Relaxed structures: Pb2SeTe

In Pb2SeTe, every Pb atom was replaced by Zn, Cd or Sn. Each began in the structure of Pb2SeTe, and the atoms and the lattice relaxed within its symmetry.

Pb2SeTe (Pmmn), relaxed in r2SCAN+SOC (our DFT code):
{"group": "Pmmn", "origin": 2, "cell": {"a": 4.479, "b": 6.367, "c": 8.977}, "sites": [["Pb", "2b", 0.25, 0.75, 0.1164], ["Pb", "2b", 0.25, 0.75, 0.6432], ["Se", "2a", 0.25, 0.25, 0.1233], ["Te", "2a", 0.25, 0.25, 0.6255]]}

Pb2SeTe (Pmmn), relaxed in LDA (SIESTA):
{"group": "Pmmn", "origin": 2, "cell": {"a": 4.415, "b": 6.273, "c": 8.84}, "sites": [["Pb", "2b", 0.25, 0.75, 0.1149], ["Pb", "2b", 0.25, 0.75, 0.6391], ["Se", "2a", 0.25, 0.25, 0.123], ["Te", "2a", 0.25, 0.25, 0.6242]]}

Zn2SeTe (Pmmn), unstable to distortion according to a learned potential, relaxed in PBEsol (our DFT code):
{"group": "Pmmn", "origin": 2, "cell": {"a": 3.809, "b": 5.498, "c": 7.827}, "sites": [["Se", "2a", 0.25, 0.25, 0.1139], ["Te", "2a", 0.25, 0.25, 0.6244], ["Zn", "2b", 0.25, 0.75, 0.111], ["Zn", "2b", 0.25, 0.75, 0.6538]]}

Zn2SeTe (Pmmn), unstable to distortion according to a learned potential, relaxed in r2SCAN+SOC (our DFT code):
{"group": "Pmmn", "origin": 2, "cell": {"a": 3.853, "b": 5.566, "c": 7.9}, "sites": [["Se", "2a", 0.25, 0.25, 0.1146], ["Te", "2a", 0.25, 0.25, 0.627], ["Zn", "2b", 0.25, 0.75, 0.1093], ["Zn", "2b", 0.25, 0.75, 0.6529]]}

Zn2SeTe (Pmmn), unstable to distortion according to a learned potential, relaxed in LDA (SIESTA):
{"group": "Pmmn", "origin": 2, "cell": {"a": 3.812, "b": 5.489, "c": 7.811}, "sites": [["Se", "2a", 0.25, 0.25, 0.1153], ["Te", "2a", 0.25, 0.25, 0.6246], ["Zn", "2b", 0.25, 0.75, 0.111], ["Zn", "2b", 0.25, 0.75, 0.6504]]}

Cd2SeTe (Pmmn), unstable to distortion according to a learned potential, relaxed in PBEsol (our DFT code):
{"group": "Pmmn", "origin": 2, "cell": {"a": 4.058, "b": 5.844, "c": 8.311}, "sites": [["Cd", "2b", 0.25, 0.75, 0.1131], ["Cd", "2b", 0.25, 0.75, 0.6483], ["Se", "2a", 0.25, 0.25, 0.1157], ["Te", "2a", 0.25, 0.25, 0.6245]]}

Cd2SeTe (Pmmn), unstable to distortion according to a learned potential, relaxed in r2SCAN+SOC (our DFT code):
{"group": "Pmmn", "origin": 2, "cell": {"a": 4.13, "b": 5.91, "c": 8.379}, "sites": [["Cd", "2b", 0.25, 0.75, 0.1122], ["Cd", "2b", 0.25, 0.75, 0.6472], ["Se", "2a", 0.25, 0.25, 0.1164], ["Te", "2a", 0.25, 0.25, 0.6265]]}

Cd2SeTe (Pmmn), unstable to distortion according to a learned potential, relaxed in LDA (SIESTA):
{"group": "Pmmn", "origin": 2, "cell": {"a": 4.041, "b": 5.803, "c": 8.264}, "sites": [["Cd", "2b", 0.25, 0.75, 0.1134], ["Cd", "2b", 0.25, 0.75, 0.6475], ["Se", "2a", 0.25, 0.25, 0.1163], ["Te", "2a", 0.25, 0.25, 0.6245]]}

Sn2SeTe (Pmmn), relaxed in r2SCAN (our DFT code):
{"group": "Pmmn", "origin": 2, "cell": {"a": 4.376, "b": 6.217, "c": 8.745}, "sites": [["Se", "2a", 0.25, 0.25, 0.1247], ["Sn", "2b", 0.25, 0.75, 0.115], ["Sn", "2b", 0.25, 0.75, 0.6407], ["Te", "2a", 0.25, 0.25, 0.6258]]}

Sn2SeTe (Pmmn), relaxed in r2SCAN+SOC (our DFT code):
{"group": "Pmmn", "origin": 2, "cell": {"a": 4.375, "b": 6.216, "c": 8.749}, "sites": [["Se", "2a", 0.25, 0.25, 0.125], ["Sn", "2b", 0.25, 0.75, 0.1157], ["Sn", "2b", 0.25, 0.75, 0.6418], ["Te", "2a", 0.25, 0.25, 0.626]]}

Sn2SeTe (Pmmn), relaxed in LDA (SIESTA):
{"group": "Pmmn", "origin": 2, "cell": {"a": 4.325, "b": 6.138, "c": 8.644}, "sites": [["Se", "2a", 0.25, 0.25, 0.1243], ["Sn", "2b", 0.25, 0.75, 0.1142], ["Sn", "2b", 0.25, 0.75, 0.6385], ["Te", "2a", 0.25, 0.25, 0.6249]]}

Sn2SeTe (Pmmn), held on the lattice of Pb2SeTe, relaxed in r2SCAN (our DFT code):
{"group": "Pmmn", "origin": 2, "cell": {"a": 4.482, "b": 6.394, "c": 8.978}, "sites": [["Se", "2a", 0.25, 0.25, 0.138], ["Sn", "2b", 0.25, 0.75, 0.135], ["Sn", "2b", 0.25, 0.75, 0.6606], ["Te", "2a", 0.25, 0.25, 0.6353]]}

Sn2SeTe (Pmmn), held on the lattice of Pb2SeTe, relaxed in PBEsol (our DFT code):
{"group": "Pmmn", "origin": 2, "cell": {"a": 4.423, "b": 6.309, "c": 8.857}, "sites": [["Se", "2a", 0.25, 0.25, 0.1271], ["Sn", "2b", 0.25, 0.75, 0.1215], ["Sn", "2b", 0.25, 0.75, 0.6484], ["Te", "2a", 0.25, 0.25, 0.6273]]}

Sn2SeTe (Pmmn), held on the lattice of Pb2SeTe, relaxed in r2SCAN+SOC (our DFT code):
{"group": "Pmmn", "origin": 2, "cell": {"a": 4.475, "b": 6.378, "c": 8.959}, "sites": [["Se", "2a", 0.25, 0.25, 0.1373], ["Sn", "2b", 0.25, 0.75, 0.1346], ["Sn", "2b", 0.25, 0.75, 0.6605], ["Te", "2a", 0.25, 0.25, 0.6346]]}

Sn2SeTe (Pmmn), held on the lattice of Pb2SeTe, relaxed in LDA (SIESTA):
{"group": "Pmmn", "origin": 2, "cell": {"a": 4.412, "b": 6.286, "c": 8.83}, "sites": [["Se", "2a", 0.25, 0.25, 0.1245], ["Sn", "2b", 0.25, 0.75, 0.1152], ["Sn", "2b", 0.25, 0.75, 0.6397], ["Te", "2a", 0.25, 0.25, 0.6256]]}
